Relaxed structures: BaCu2Ga

In BaCu2Ga, every Cu atom was replaced by Ag or Au. Each began in the structure of BaCu2Ga, and the atoms and the lattice relaxed within its symmetry.

BaCu2Ga (R-3m), relaxed in PBEsol (our DFT code):
{"group": "R-3m", "cell": {"a": 4.252, "c": 16.692}, "sites": [["Ba", "3a", 0, 0, 0], ["Cu", "6c", 0, 0, 0.1859], ["Ga", "3b", 0, 0, 0.5]]}

BaCu2Ga (R-3m), relaxed in LDA (GPAW):
{"group": "R-3m", "cell": {"a": 4.211, "c": 16.576}, "sites": [["Ba", "3a", 0, 0, 0], ["Cu", "6c", 0, 0, 0.186], ["Ga", "3b", 0, 0, 0.5]]}

BaCu2Ga (R-3m), relaxed in SCAN (VASP):
{"group": "R-3m", "cell": {"a": 4.253, "c": 16.946}, "sites": [["Ba", "3a", 0, 0, 0], ["Cu", "6c", 0, 0, 0.1848], ["Ga", "3b", 0, 0, 0.5]]}

BaCu2Ga (R-3m), relaxed in MS-B86bl (VASP):
{"group": "R-3m", "cell": {"a": 4.289, "c": 17.042}, "sites": [["Ba", "3a", 0, 0, 0], ["Cu", "6c", 0, 0, 0.1855], ["Ga", "3b", 0, 0, 0.5]]}

BaCu2Ga (R-3m), relaxed in HSE06 (our DFT code):
{"group": "R-3m", "cell": {"a": 4.341, "c": 17.068}, "sites": [["Ba", "3a", 0, 0, 0], ["Cu", "6c", 0, 0, 0.1853], ["Ga", "3b", 0, 0, 0.5]]}

BaCu2Ga (R-3m), relaxed in AM05 (SIESTA):
{"group": "R-3m", "cell": {"a": 4.272, "c": 16.696}, "sites": [["Ba", "3a", 0, 0, 0], ["Cu", "6c", 0, 0, 0.1872], ["Ga", "3b", 0, 0, 0.5]]}

BaAg2Ga (R-3m), relaxed in PBEsol (our DFT code):
{"group": "R-3m", "cell": {"a": 4.571, "c": 16.968}, "sites": [["Ag", "6c", 0, 0, 0.1957], ["Ba", "3a", 0, 0, 0], ["Ga", "3b", 0, 0, 0.5]]}

BaAg2Ga (R-3m), relaxed in LDA (GPAW):
{"group": "R-3m", "cell": {"a": 4.503, "c": 16.863}, "sites": [["Ag", "6c", 0, 0, 0.196], ["Ba", "3a", 0, 0, 0], ["Ga", "3b", 0, 0, 0.5]]}

BaAg2Ga (R-3m), relaxed in SCAN (VASP):
{"group": "R-3m", "cell": {"a": 4.589, "c": 17.198}, "sites": [["Ag", "6c", 0, 0, 0.1952], ["Ba", "3a", 0, 0, 0], ["Ga", "3b", 0, 0, 0.5]]}

BaAg2Ga (R-3m), relaxed in MS-B86bl (VASP):
{"group": "R-3m", "cell": {"a": 4.62, "c": 17.478}, "sites": [["Ag", "6c", 0, 0, 0.1939], ["Ba", "3a", 0, 0, 0], ["Ga", "3b", 0, 0, 0.5]]}

BaAg2Ga (R-3m), relaxed in HSE06 (our DFT code):
{"group": "R-3m", "cell": {"a": 4.659, "c": 17.413}, "sites": [["Ag", "6c", 0, 0, 0.1946], ["Ba", "3a", 0, 0, 0], ["Ga", "3b", 0, 0, 0.5]]}

BaAg2Ga (R-3m), relaxed in AM05 (SIESTA):
{"group": "R-3m", "cell": {"a": 4.609, "c": 16.939}, "sites": [["Ag", "6c", 0, 0, 0.197], ["Ba", "3a", 0, 0, 0], ["Ga", "3b", 0, 0, 0.5]]}

BaAu2Ga (R-3m), relaxed in PBEsol (our DFT code):
{"group": "R-3m", "cell": {"a": 4.515, "c": 16.915}, "sites": [["Au", "6c", 0, 0, 0.2016], ["Ba", "3a", 0, 0, 0], ["Ga", "3b", 0, 0, 0.5]]}

BaAu2Ga (R-3m), relaxed in LDA (GPAW):
{"group": "R-3m", "cell": {"a": 4.483, "c": 16.797}, "sites": [["Au", "6c", 0, 0, 0.2027], ["Ba", "3a", 0, 0, 0], ["Ga", "3b", 0, 0, 0.5]]}

BaAu2Ga (R-3m), relaxed in SCAN (VASP):
{"group": "R-3m", "cell": {"a": 4.495, "c": 17.2}, "sites": [["Au", "6c", 0, 0, 0.2011], ["Ba", "3a", 0, 0, 0], ["Ga", "3b", 0, 0, 0.5]]}

BaAu2Ga (R-3m), relaxed in MS-B86bl (VASP):
{"group": "R-3m", "cell": {"a": 4.541, "c": 17.333}, "sites": [["Au", "6c", 0, 0, 0.1994], ["Ba", "3a", 0, 0, 0], ["Ga", "3b", 0, 0, 0.5]]}

BaAu2Ga (R-3m), relaxed in HSE06 (our DFT code):
{"group": "R-3m", "cell": {"a": 4.602, "c": 17.083}, "sites": [["Au", "6c", 0, 0, 0.199], ["Ba", "3a", 0, 0, 0], ["Ga", "3b", 0, 0, 0.5]]}

BaAu2Ga (R-3m), relaxed in AM05 (SIESTA):
{"group": "R-3m", "cell": {"a": 4.57, "c": 16.823}, "sites": [["Au", "6c", 0, 0, 0.2021], ["Ba", "3a", 0, 0, 0], ["Ga", "3b", 0, 0, 0.5]]}

BaAu2Ga (R-3m), held on the lattice of BaCu2Ga, relaxed in r2SCAN (our DFT code):
{"group": "R-3m", "cell": {"a": 4.28, "c": 16.992}, "sites": [["Au", "6c", 0, 0, 0.2095], ["Ba", "3a", 0, 0, 0], ["Ga", "3b", 0, 0, 0.5]]}

BaAu2Ga (R-3m), held on the lattice of BaCu2Ga, relaxed in PBEsol (our DFT code):
{"group": "R-3m", "cell": {"a": 4.252, "c": 16.692}, "sites": [["Au", "6c", 0, 0, 0.2101], ["Ba", "3a", 0, 0, 0], ["Ga", "3b", 0, 0, 0.5]]}

BaAu2Ga (R-3m), held on the lattice of BaCu2Ga, relaxed in LDA (GPAW):
{"group": "R-3m", "cell": {"a": 4.211, "c": 16.576}, "sites": [["Au", "6c", 0, 0, 0.2115], ["Ba", "3a", 0, 0, 0], ["Ga", "3b", 0, 0, 0.5]]}

BaAu2Ga (R-3m), held on the lattice of BaCu2Ga, relaxed in SCAN (VASP):
{"group": "R-3m", "cell": {"a": 4.253, "c": 16.946}, "sites": [["Au", "6c", 0, 0, 0.2078], ["Ba", "3a", 0, 0, 0], ["Ga", "3b", 0, 0, 0.5]]}

BaAu2Ga (R-3m), held on the lattice of BaCu2Ga, relaxed in MS-B86bl (VASP):
{"group": "R-3m", "cell": {"a": 4.289, "c": 17.043}, "sites": [["Au", "6c", 0, 0, 0.2069], ["Ba", "3a", 0, 0, 0], ["Ga", "3b", 0, 0, 0.5]]}

BaAu2Ga (R-3m), held on the lattice of BaCu2Ga, relaxed in HSE06 (our DFT code):
{"group": "R-3m", "cell": {"a": 4.341, "c": 17.07}, "sites": [["Au", "6c", 0, 0, 0.2064], ["Ba", "3a", 0, 0, 0], ["Ga", "3b", 0, 0, 0.5]]}

BaAu2Ga (R-3m), held on the lattice of BaCu2Ga, relaxed in AM05 (SIESTA):
{"group": "R-3m", "cell": {"a": 4.272, "c": 16.696}, "sites": [["Au", "6c", 0, 0, 0.2107], ["Ba", "3a", 0, 0, 0], ["Ga", "3b", 0, 0, 0.5]]}
